Relaxed structures: ZrTiO4

One point defect at a time was put into ZrTiO4: Ti vacancy; Zr vacancy; Ti-on-Zr antisite. The perfect cell has 30 atoms. Its lattice was held, and the atoms relaxed.

A neutral Ti vacancy in ZrTiO4 (I-4m2), 30-atom cell, relaxed in PBE (Quantum ESPRESSO):
{"group": "I-4", "cell": {"a": 8.762, "c": 10.251}, "sites": [["O", "4e", 0, 0, 0.2454], ["O", "4f", 0, 0.5, 0.5712], ["O", "8g", 0.0482, 0.7787, 0.7283], ["O", "8g", 0.0723, 0.2095, 0.0573], ["O", "8g", 0.1053, 0.7055, 0.2972], ["O", "8g", 0.1166, 0.2279, 0.4455], ["Ti", "8g", 0.0945, 0.2177, 0.2491], ["Zr", "2a", 0, 0, 0], ["Zr", "8g", 0.0871, 0.6933, 0.5139]]}

A neutral Zr vacancy in ZrTiO4 (I-4m2), 30-atom cell, spin-polarized, relaxed in PBE (Quantum ESPRESSO):
{"group": "I-4", "cell": {"a": 8.762, "c": 10.251}, "sites": [["O", "4e", 0, 0, 0.2582], ["O", "4f", 0, 0.5, 0.5561], ["O", "8g", 0.0942, 0.705, 0.2807], ["O", "8g", 0.1003, 0.2031, 0.4488], ["O", "8g", 0.1013, 0.697, 0.7137], ["O", "8g", 0.1041, 0.1969, 0.0695], ["Ti", "2d", 0, 0.5, 0.75], ["Ti", "8g", 0.1138, 0.2099, 0.2438], ["Zr", "8g", 0.1067, 0.699, 0.4969]]}

A neutral Ti-on-Zr antisite in ZrTiO4 (I-4m2), 30-atom cell, relaxed in PBE (Quantum ESPRESSO):
{"group": "I-4", "cell": {"a": 8.762, "c": 10.251}, "sites": [["O", "4e", 0, 0, 0.2033], ["O", "4f", 0, 0.5, 0.5569], ["O", "8g", 0.0962, 0.1914, 0.0489], ["O", "8g", 0.0968, 0.7022, 0.7153], ["O", "8g", 0.0972, 0.1986, 0.4408], ["O", "8g", 0.1086, 0.6974, 0.2902], ["Ti", "2a", 0, 0, 0], ["Ti", "2d", 0, 0.5, 0.75], ["Ti", "8g", 0.1035, 0.1956, 0.247], ["Zr", "8g", 0.1052, 0.6994, 0.4991]]}
